Triclinic Y2ScAl5N8 from first principles

Y2ScAl5N8 was derived from YSc3N4 (C2/m; itself made from ScN by substitution) by replacing 83.3% of the Sc by Al in an ordered pattern.

PBEsol: plane-wave DFT (VASP), gave the structure
MACE-MPA-0: machine-learned potential, relaxed for itself

Computing times, on virtual CPUs of a shared server
Method | k-points | One run
PBEsol (VASP) | 5×5×5 | 3.8 min on 2 CPUs
MACE-MPA-0 | n/a | 1.2 s on 1 CPU
One run is the wall time to compute the 16-atom cell from scratch, at fixed geometry with those k-points, plus any analysis of its bands, orbitals and charges, which differs between methods.

The crystal is triclinic (P1). Its primitive cell in POSCAR format:
Y2ScAl5N8
1.0
-5.049 1.5143 -0.0548
0.0091 6.0866 -0.0042
0.8677 3.049 -5.4446
N Al Sc Y
8 5 1 2
Direct
0.2458 0.4802 0.8938
0.2539 0.0052 0.8946
0.7419 0.4729 0.6648
0.7509 0.9839 0.6718
0.2675 0.5202 0.3285
0.2812 0.0026 0.3529
0.7407 0.5022 0.1212
0.7393 0.0106 0.1135
0.4768 0.7705 0.2201
0.4774 0.2745 0.2157
0.0027 0.253 0.9914
0.9953 0.7496 0.998
0.5279 0.2242 0.7847
0.5003 0.7438 0.7621
0.0019 0.2545 0.4939
0.9964 0.7521 0.493

Property | Method and value
Band gap (eV) | PBEsol gives 1.28
Formation energy (eV/atom) | PBEsol gives −1.391, MACE-MPA-0 gives −1.273
Volume per atom (Å³) | PBEsol gives 10.48, MACE-MPA-0 gives 11.59
Bulk modulus (GPa) | MACE-MPA-0 gives 81

In PBEsol the gap is indirect; the valence edge is mainly N p; the conduction edge is mainly Y d and Sc d. Local-orbital LDA in the program SIESTA disagrees on the formation energy, giving −1.827 eV/atom.

At 0 K, MACE-MPA-0 finds no imaginary vibration in a supercell of 32 atoms. Its PBEsol energy of mixing from YSc3N4 and YAl3N4 in the C2/m structure is +47 meV/atom.